Sr2BiTaO6 (I4/m)

Sr2BiTaO6 was modelled from Pb2BiTaO6 (I4/m; itself made from SrRuO3 by substitution) by replacing Pb by Sr.

The geometry is from LDA (our DFT code, 420 eV cutoff) under symmetry constraints. Single-point runs followed with the hybrid HSE06@PBE (GPAW). Values from the machine-learned potential SevenNet-0 follow a separate relaxation.

Computing times, on virtual CPUs of a shared Intel Xeon (Granite Rapids) server
Method | k-points | One run
LDA (our DFT code) | 6×6×6 | 20 s on 1 CPU
HSE06@PBE (GPAW) | 3×3×3 | not given
SevenNet-0 | n/a | under 1 s on 1 CPU
One run is the wall time to compute the 10-atom cell from scratch, at fixed geometry with those k-points, plus any analysis of its bands, orbitals and charges, which differs between methods.

A machine-learned potential finds that this structure, once disturbed, distorts and gains at least 21 meV per atom. The HSE06@PBE k-mesh misses a band edge, which was reached by a step of 0.36 eV along the LDA bands. Spin-orbit coupling is left out of the properties listed below, though the crystal holds Bi.

The crystal is tetragonal (I4/m). Its primitive cell in fractional coordinates:
a, b, c = 5.893, 5.893, 5.893 Å; α, β, γ = 121.23°, 121.23°, 87.88°
O 0.3059 0.8487 0.1546
O 0.8487 0.6941 0.5429
O 0.1513 0.3059 0.4571
O 0.6941 0.1513 0.8454
O 0.2323 0.2323 0
O 0.7677 0.7677 0
Ta 0 0 0
Sr 0.75 0.25 0.5
Sr 0.25 0.75 0.5
Bi 0.5 0.5 0

At 0 K, LDA finds it unstable, with imaginary vibration at the zone centre (down to 130i cm⁻¹).

Band gap (eV): LDA gives 2.52, HSE06@PBE gives 3.78
Formation energy (eV/atom): LDA gives −2.838, SevenNet-0 gives −2.560
Volume per atom (Å³): LDA gives 14.19, SevenNet-0 gives 15.19
Harmonic-mean electron mass (m_e): LDA gives 0.597
Harmonic-mean hole mass (m_e): LDA gives 0.45
Highest TO phonon at Γ (cm⁻¹): LDA gives 794, SevenNet-0 gives 759

In LDA the gap is direct; the valence edge is mainly O p and Bi s; the conduction edge is mainly Ta d and Bi p.